Computed properties of Cu2Cd3Sn (Cmmm)

This crystal was built from Cu2In3Sn (Cmmm; itself made from In by substitution) by replacing In by Cd.

How was it computed?
Structure relaxed by r2SCAN in our DFT code. Relaxed separately: the hybrid HSE06 (our DFT code), PBEsol (our DFT code) and the machine-learned potential PET-OMAD-S.

Computing times, on virtual CPUs of a shared AMD EPYC server
Method | k-points | One run
r2SCAN (our DFT code) | 9×9×9 | 79 s on 1 CPU
r2SCAN (GPAW) | 9×9×9 | not given
PBEsol (our DFT code) | 9×9×9 | 52 s on 1 CPU
r2SCAN+SOC (our DFT code) | 9×9×9 | 85 s on 2 CPUs
HSE06 (our DFT code) | 7×7×7 | 46 s on 6 CPUs
PET-OMAD-S | n/a | under 1 s on 1 CPU
One run is the wall time to compute the 6-atom cell from scratch, at fixed geometry with those k-points, plus any analysis of its bands, orbitals and charges, which differs between methods.

A machine-learned potential finds that this structure, once disturbed, distorts and gains at least 84 meV per atom. HSE06 tends to make a metal's bands too wide and its moments too large, so a GGA is often nearer to measurement. The density of states is a broadened average over interpolated bands, and can be 20% or more from the value at the Fermi level itself.

Where are the atoms?
data_Cu2Cd3Sn
_symmetry_space_group_name_H-M 'Cmmm'
_symmetry_Int_Tables_number 65
_cell_length_a 4.199
_cell_length_b 12.788
_cell_length_c 4.174
_cell_angle_alpha 90
_cell_angle_beta 90
_cell_angle_gamma 90
loop_
_atom_site_label
_atom_site_fract_x
_atom_site_fract_y
_atom_site_fract_z
Cu1 0 0.3191 0.5
Cd1 0 0.1753 0
Cd2 0 0.5 0
Sn1 0 0 0.5

What is known of its stability?
At 0 K, PBEsol finds almost no stiffness against one strain. In r2SCAN it is unstable against its elements.

What does the calculation predict?
Property | Method and value
Formation energy (eV/atom) | r2SCAN gives 0.188, HSE06 gives 0.107, PBEsol gives 0.148, PET-OMAD-S gives 0.130
Volume per atom (Å³) | r2SCAN gives 18.68, HSE06 gives 19.14, PBEsol gives 18.15, PET-OMAD-S gives 18.07
Density of states at E_F (states/eV per atom) | r2SCAN gives 0.32, HSE06 gives 0.27, PBEsol gives 0.34
Highest phonon at Γ (cm⁻¹) | PBEsol gives 159, PET-OMAD-S gives 159

It has no band gap in r2SCAN. It has none in HSE06 either.